Relaxed structures: CaNi4Al8

One point defect at a time was put into CaNi4Al8: Al vacancy (10-fold site); Ni vacancy; H interstitial. The perfect cell has 26 atoms. Its lattice was held, and the atoms relaxed.

A neutral Al vacancy (10-fold site) in CaNi4Al8 (C2/m), 26-atom cell, relaxed in r2SCAN:
25
Lattice="-4.2797 4.2797 2.5251 4.2797 4.2797 2.5251 4.2797 4.2797 -7.5752" pbc="T T T"
Al 2.329 4.28 -5.05
Al 4.277 6.206 -5.056
Al 2.939 8.552 -5.045
Ni 2.135 2.157 -3.779
Ni 2.135 6.408 -3.788
Ni 6.414 6.431 -3.787
Ni 2.131 10.64 -3.792
Ni 6.414 10.682 -3.797
Ca 4.268 4.272 -2.518
Al -0.003 6.633 -2.519
Al 4.266 7.214 -2.505
Al 1.902 8.559 -2.525
Al 4.266 9.905 -2.545
Al 1.356 4.262 -2.384
Ni 2.131 6.479 -1.258
Al 0.1 2.959 -0.017
Al 0.1 5.6 0.017
Al 4.221 6.141 0.008
Al 2.939 8.567 -0.005
Ni -2.151 6.362 1.258
Ni 2.128 6.477 1.267
Al 1.356 4.298 2.384
Ca 4.268 4.288 2.518
Al -0.058 6.698 2.517
Al 1.961 8.559 2.525

A neutral Al vacancy (10-fold site) in CaNi4Al8 (C2/m), 26-atom cell, relaxed in PBEsol:
25
Lattice="-4.269 4.269 2.5247 4.269 4.269 2.5247 4.269 4.2691 -7.5741" pbc="T T T"
Ca 4.266 4.277 -7.561
Al 4.266 6.194 -5.054
Al 2.328 4.269 -5.049
Al 2.928 8.539 -5.045
Ni 2.126 2.151 -3.777
Ni 2.132 6.394 -3.787
Ni 6.401 6.413 -3.787
Ni 2.125 10.614 -3.789
Al 4.258 9.892 -2.555
Al -0.003 6.613 -2.52
Al 4.258 7.185 -2.494
Al 1.892 8.538 -2.525
Al 1.371 4.239 -2.365
Ni 2.125 6.462 -1.26
Al 0.105 2.943 -0.025
Al 0.105 5.595 0.025
Al 4.188 6.064 0.008
Ca -0.003 8.53 -0.013
Al 2.928 8.537 -0.005
Ni -2.15 6.342 1.254
Ni 2.119 6.465 1.27
Al 1.371 4.299 2.365
Al -0.081 6.743 2.517
Al 1.952 8.538 2.525
Ni 2.126 6.387 3.777

A neutral Al vacancy (10-fold site) in CaNi4Al8 (C2/m), 26-atom cell, relaxed in r2SCAN+rVV10:
25
Lattice="-4.2715 4.2715 2.5186 4.2715 4.2715 2.5186 4.2715 4.2715 -7.5557" pbc="T T T"
Al 2.327 4.272 -5.037
Al 4.269 6.193 -5.043
Al 2.934 8.537 -5.033
Ni 2.13 2.153 -3.768
Ni 2.131 6.396 -3.778
Ni 6.403 6.418 -3.778
Ni 2.127 10.622 -3.783
Ca 4.261 4.264 -2.515
Al -0.003 6.621 -2.513
Al 4.259 7.199 -2.497
Al 1.896 8.543 -2.519
Al 4.259 9.887 -2.54
Al 1.357 4.251 -2.374
Ni 2.127 6.464 -1.254
Al 0.098 2.951 -0.018
Al 0.098 5.592 0.018
Al 4.209 6.115 0.008
Al 2.934 8.549 -0.005
Ni -2.147 6.351 1.255
Ni 2.124 6.463 1.264
Al 1.357 4.292 2.374
Ca 4.261 4.279 2.515
Al -0.062 6.699 2.511
Al 1.953 8.543 2.519
Ni 2.13 6.39 3.768

A neutral Ni vacancy in CaNi4Al8 (C2/m), 26-atom cell, relaxed in r2SCAN:
25
Lattice="-4.2797 4.2797 2.5251 4.2797 4.2797 2.5251 4.2797 4.2797 -7.5752" pbc="T T T"
Al 4.314 6.201 -5.053
Al 2.384 4.28 -5.042
Al 5.614 8.594 -5.006
Ni 2.14 2.14 -3.788
Ni 2.167 6.443 -3.784
Al 1.344 4.276 -2.53
Ca 4.28 4.28 -2.525
Al 0.009 6.642 -2.523
Al 4.299 7.217 -2.532
Al 1.944 8.578 -2.522
Al 4.329 9.893 -2.492
Ni 2.14 6.42 -1.263
Ni 2.164 10.707 -1.292
Ni 2.115 2.132 -1.233
Ca 0 0 0
Al -0.049 2.946 -0.033
Al 2.336 4.261 -0.003
Al -0.02 5.622 0.007
Al 4.271 6.197 -0.002
Al 2.936 8.563 0.005
Ni -2.14 2.14 1.263
Ni 2.113 6.396 1.259
Al -1.335 4.245 2.481
Al -0.034 6.638 2.528
Al 1.896 8.559 2.517

A neutral Ni vacancy in CaNi4Al8 (C2/m), 26-atom cell, relaxed in PBEsol:
25
Lattice="-4.269 4.269 2.5247 4.269 4.269 2.5247 4.269 4.2691 -7.5741" pbc="T T T"
Al 4.306 6.182 -5.059
Al 2.382 4.271 -5.04
Al 5.614 8.567 -5.012
Ni 2.135 2.135 -3.787
Ni 2.163 6.426 -3.782
Al 1.351 4.265 -2.528
Ca 4.269 4.269 -2.525
Al 0.01 6.632 -2.522
Al 4.288 7.189 -2.532
Al 1.933 8.56 -2.528
Al 4.313 9.881 -2.496
Ni 2.135 6.404 -1.262
Ni 2.159 10.683 -1.289
Ni 2.11 2.124 -1.236
Ca 0 0 0
Al -0.044 2.926 -0.029
Al 2.336 4.247 0.003
Al -0.019 5.619 0.008
Al 4.259 6.175 -0.002
Al 2.918 8.542 0.003
Ni -2.135 2.135 1.262
Ni 2.106 6.382 1.258
Al -1.344 4.24 2.487
Al -0.037 6.625 2.534
Al 1.887 8.536 2.516

A neutral Ni vacancy in CaNi4Al8 (C2/m), 26-atom cell, relaxed in r2SCAN+rVV10:
25
Lattice="-4.2715 4.2715 2.5186 4.2715 4.2715 2.5186 4.2715 4.2715 -7.5557" pbc="T T T"
Al 2.381 4.272 -5.029
Al 4.307 6.187 -5.042
Al 5.605 8.576 -4.994
Ni 2.136 2.136 -3.778
Ni 2.163 6.43 -3.774
Al 1.342 4.268 -2.523
Ca 4.272 4.272 -2.519
Al 0.009 6.632 -2.516
Al 4.291 7.202 -2.526
Al 1.938 8.562 -2.517
Al 4.319 9.875 -2.486
Ni 2.136 6.407 -1.259
Ni 2.16 10.687 -1.289
Ni 2.111 2.127 -1.23
Ca 0 0 0
Al -0.048 2.939 -0.033
Al 2.334 4.252 -0.001
Al -0.019 5.612 0.007
Al 4.262 6.182 -0.002
Al 2.93 8.547 0.005
Ni -2.136 2.136 1.259
Ni 2.108 6.384 1.255
Al -1.333 4.238 2.476
Al -0.035 6.627 2.523
Al 1.89 8.543 2.51

A neutral H interstitial in CaNi4Al8 (C2/m), 26-atom cell, relaxed in r2SCAN:
27
Lattice="-4.2797 4.2797 2.5251 4.2797 4.2797 2.5251 4.2797 4.2797 -7.5752" pbc="T T T"
Ca 4.28 4.279 -7.554
Al 2.316 4.28 -5.07
H 4.28 4.28 -5.073
Al 4.28 6.26 -5.067
Ni 2.14 6.419 -3.808
Ni 6.419 6.419 -3.808
Ca 4.28 4.28 -2.586
Al 4.28 9.906 -2.553
Al 1.344 4.255 -2.54
Al 0 6.579 -2.548
Al 4.28 7.213 -2.538
Al 1.964 8.559 -2.545
Ni 2.14 2.14 -1.283
Ni 2.131 6.425 -1.285
Al 0 2.937 -0.029
Al 2.359 4.28 -0.02
Al 0 5.623 -0.011
Al 4.28 6.181 -0.021
Al 2.935 8.534 -0.015
Ni 2.131 2.135 1.245
Ni 2.14 6.42 1.242
Ni 2.149 10.704 1.24
Al -1.344 4.305 2.5
Al 1.344 4.305 2.5
Al 0 6.658 2.506
Al 1.921 8.559 2.505
Ni 2.149 6.414 3.77

A neutral H interstitial in CaNi4Al8 (C2/m), 26-atom cell, relaxed in PBEsol:
27
Lattice="-4.269 4.269 2.5247 4.269 4.269 2.5247 4.269 4.2691 -7.5741" pbc="T T T"
Ca 4.269 4.269 -7.55
Al 2.311 4.269 -5.07
H 4.269 4.269 -5.071
Al 4.269 6.244 -5.067
Ni 2.135 6.403 -3.807
Ni 6.403 6.403 -3.807
Ca 4.269 4.269 -2.589
Al 4.269 9.893 -2.555
Al 1.352 4.243 -2.539
Al 0 6.563 -2.548
Al 4.269 7.183 -2.535
Al 1.958 8.538 -2.545
Ni 2.135 2.135 -1.282
Ni 2.126 6.407 -1.285
Al 0 2.92 -0.031
Al 2.359 4.269 -0.02
Al 0 5.618 -0.009
Al 4.269 6.157 -0.02
Al 2.917 8.512 -0.014
Ni 2.126 2.131 1.245
Ni 2.135 6.404 1.242
Ni 2.143 10.676 1.24
Al -1.352 4.295 2.499
Al 1.352 4.295 2.499
Al 0 6.65 2.505
Al 1.91 8.538 2.505
Ni 2.143 6.4 3.77

A neutral H interstitial in CaNi4Al8 (C2/m), 26-atom cell, relaxed in r2SCAN+rVV10:
27
Lattice="-4.2715 4.2715 2.5186 4.2715 4.2715 2.5186 4.2715 4.2715 -7.5557" pbc="T T T"
Ca 4.272 4.271 -7.535
Al 2.312 4.271 -5.057
H 4.272 4.271 -5.059
Al 4.272 6.246 -5.054
Ni 2.136 6.407 -3.798
Ni 6.407 6.407 -3.798
Ca 4.272 4.272 -2.579
Al 1.343 4.247 -2.533
Al 0 6.568 -2.542
Al 4.272 7.198 -2.531
Al 1.959 8.543 -2.539
Al 4.272 9.889 -2.547
Ni 2.136 2.136 -1.279
Ni 2.127 6.412 -1.282
Al 0 2.93 -0.029
Al 2.357 4.272 -0.02
Al 0 5.613 -0.011
Al 4.272 6.166 -0.021
Al 2.929 8.518 -0.015
Ni 2.127 2.131 1.242
Ni 2.136 6.407 1.239
Ni 2.145 10.684 1.237
Al -1.343 4.296 2.493
Al 1.343 4.296 2.493
Al 0 6.648 2.499
Al 1.914 8.543 2.499
Ni 2.145 6.402 3.76
